Relaxed structures: HfZr3O8

One point defect at a time was put into HfZr3O8: O vacancy (site 2 of 4); Zr vacancy (site 1 of 2); Hf-on-Zr antisite (site 1 of 2). The perfect cell has 48 atoms. Its lattice was held, and the atoms relaxed.

A neutral O vacancy (site 2 of 4) in HfZr3O8 (P-4m2), 48-atom cell, relaxed in PBEsol (VASP):
47
Lattice="0 7.1557 0 -7.1557 0 0 3.5779 3.5779 10.3303" pbc="T T T"
O -5.368 3.578 1.041
O -1.785 3.578 1.041
O -5.363 7.13 1.041
O -1.79 7.13 1.041
O -3.576 1.776 1.511
O -3.576 5.348 1.541
O 0.002 5.356 1.527
O 0.002 1.769 1.595
Zr -5.36 1.761 2.575
Zr -1.792 1.761 2.575
Zr -5.383 5.342 2.593
Zr -1.769 5.342 2.593
O -5.4 3.531 3.635
O -1.753 3.531 3.635
O -5.49 7.152 3.641
O -1.663 7.152 3.641
O -3.576 1.756 4.12
O 0.002 5.303 4.147
O -3.576 5.371 4.119
Hf 0.002 3.439 5.078
Hf 0.002 7.123 5.149
Hf -3.576 3.56 5.193
Hf -3.576 7.144 5.163
O -1.746 3.61 6.173
O 1.749 3.61 6.173
O -1.835 7.196 6.187
O 1.839 7.196 6.187
O 0.002 8.929 6.587
O -3.576 5.335 6.683
O 0.002 5.551 6.725
O -3.576 9.049 6.683
Zr -1.777 5.381 7.729
Zr 1.78 5.381 7.729
Zr -1.777 8.956 7.716
Zr 1.781 8.956 7.716
O -1.791 3.586 8.774
O 1.794 3.586 8.774
O -1.788 7.173 8.779
O 1.791 7.173 8.779
O 0.002 8.952 9.234
O -3.576 5.376 9.303
O 0.002 5.365 9.279
O -3.576 8.949 9.26
Zr -3.576 3.575 10.319
Zr 0.002 3.579 10.321
Zr -3.576 7.176 10.319
Zr 0.002 7.162 10.32

A neutral Zr vacancy (site 1 of 2) in HfZr3O8 (P-4m2), 48-atom cell, spin-polarized, relaxed in PBEsol (VASP):
{"group": "I-4m2", "cell": {"a": 7.156, "c": 20.661}, "sites": [["Hf", "2c", 0, 0.5, 0.25], ["Hf", "2d", 0, 0.5, 0.75], ["Hf", "4e", 0, 0, 0.2514], ["O", "8i", 0, 0.2375, 0.447], ["O", "8i", 0, 0.2443, 0.1991], ["O", "8i", 0, 0.2459, 0.6991], ["O", "8i", 0, 0.2529, 0.9436], ["O", "8i", 0, 0.258, 0.3221], ["O", "8i", 0, 0.2585, 0.8222], ["O", "8i", 0, 0.268, 0.5733], ["O", "8i", 0, 0.2754, 0.075], ["Zr", "2b", 0, 0, 0.5], ["Zr", "4f", 0, 0.5, 0.0037], ["Zr", "16j", 0.2461, 0.2486, 0.1253]]}

A neutral Hf-on-Zr antisite (site 1 of 2) in HfZr3O8 (P-4m2), 48-atom cell, relaxed in PBEsol (VASP):
{"group": "I-4m2", "cell": {"a": 7.156, "c": 20.661}, "sites": [["Hf", "2a", 0, 0, 0], ["Hf", "2c", 0, 0.5, 0.25], ["Hf", "2d", 0, 0.5, 0.75], ["Hf", "4e", 0, 0, 0.2501], ["O", "8i", 0, 0.2481, 0.9497], ["O", "8i", 0, 0.2492, 0.0744], ["O", "8i", 0, 0.2496, 0.7002], ["O", "8i", 0, 0.2496, 0.4492], ["O", "8i", 0, 0.2496, 0.2001], ["O", "8i", 0, 0.2508, 0.3238], ["O", "8i", 0, 0.2508, 0.8238], ["O", "8i", 0, 0.2517, 0.5746], ["Zr", "2b", 0, 0, 0.5], ["Zr", "4f", 0, 0.5, 0.5003], ["Zr", "16j", 0.2497, 0.2498, 0.1253]]}
